Relaxed structures: CaLa3In12

One point defect at a time was put into CaLa3In12: La vacancy (site 1 of 2); In-on-La antisite (site 2 of 2). The perfect cell has 32 atoms. Its lattice was held, and the atoms relaxed.

CaLa3In12 (P4/mmm), relaxed in PBEsol:
{"group": "P4/mmm", "cell": {"a": 4.695, "c": 18.727}, "sites": [["Ca", "1a", 0, 0, 0], ["In", "1c", 0.5, 0.5, 0], ["In", "1d", 0.5, 0.5, 0.5], ["In", "2h", 0.5, 0.5, 0.2508], ["In", "4i", 0, 0.5, 0.121], ["In", "4i", 0, 0.5, 0.3738], ["La", "1b", 0, 0, 0.5], ["La", "2g", 0, 0, 0.2474]]}

A neutral La vacancy (site 1 of 2) in CaLa3In12 (P4/mmm), 32-atom cell, relaxed in PBEsol:
{"group": "I4/mmm", "cell": {"a": 6.639, "c": 37.454}, "sites": [["Ca", "4e", 0, 0, 0.2498], ["In", "4c", 0, 0.5, 0], ["In", "4d", 0, 0.5, 0.25], ["In", "8g", 0, 0.5, 0.1242], ["In", "16m", 0.2412, 0.2412, 0.4404], ["In", "16m", 0.25, 0.25, 0.3117], ["La", "2a", 0, 0, 0], ["La", "4e", 0, 0, 0.1244], ["La", "4e", 0, 0, 0.3755]]}

A neutral La vacancy (site 1 of 2) in CaLa3In12 (P4/mmm), 32-atom cell, relaxed in r2SCAN:
{"group": "I4/mmm", "cell": {"a": 6.721, "c": 37.954}, "sites": [["Ca", "4e", 0, 0, 0.2498], ["In", "4c", 0, 0.5, 0], ["In", "4d", 0, 0.5, 0.25], ["In", "8g", 0, 0.5, 0.1243], ["In", "16m", 0.2402, 0.2402, 0.4407], ["In", "16m", 0.2497, 0.2497, 0.3115], ["La", "2a", 0, 0, 0], ["La", "4e", 0, 0, 0.1244], ["La", "4e", 0, 0, 0.3756]]}

A neutral In-on-La antisite (site 2 of 2) in CaLa3In12 (P4/mmm), 32-atom cell, relaxed in PBEsol:
32
Lattice="4.6945 4.6945 0 4.6945 -4.6945 0 0 4.6945 -18.727" pbc="T T T"
Ca 4.684 4.697 -18.69
In 4.684 2.29 -16.422
In 2.27 4.696 -16.4
In 7.094 4.696 -16.418
In 4.686 7.107 -16.405
In 7.04 2.339 -14.051
In 2.281 2.406 -14.051
La 4.696 4.685 -14.118
In 4.616 0.066 -13.99
In 2.322 4.697 -11.753
In 4.684 7.058 -11.752
In 4.683 2.345 -11.734
In 7.036 4.697 -11.735
La 4.686 0 -9.367
La 4.683 4.697 -9.359
In 2.337 2.349 -9.307
In 7.031 2.349 -9.306
In 4.684 -2.346 -6.999
In 2.337 0.002 -6.999
In 7.032 0.002 -6.999
In 4.684 2.348 -6.999
In 2.338 2.348 -4.676
In 7.032 2.349 -4.676
La 4.685 0.001 -4.633
La 4.685 4.696 -4.63
In 4.685 -2.341 -2.257
In 2.344 0.002 -2.259
In 7.027 0.002 -2.257
In 4.684 2.342 -2.259
In 7.033 -2.346 -0.02
In 7.033 2.348 -0.02
Ca 4.689 4.691 -0.016
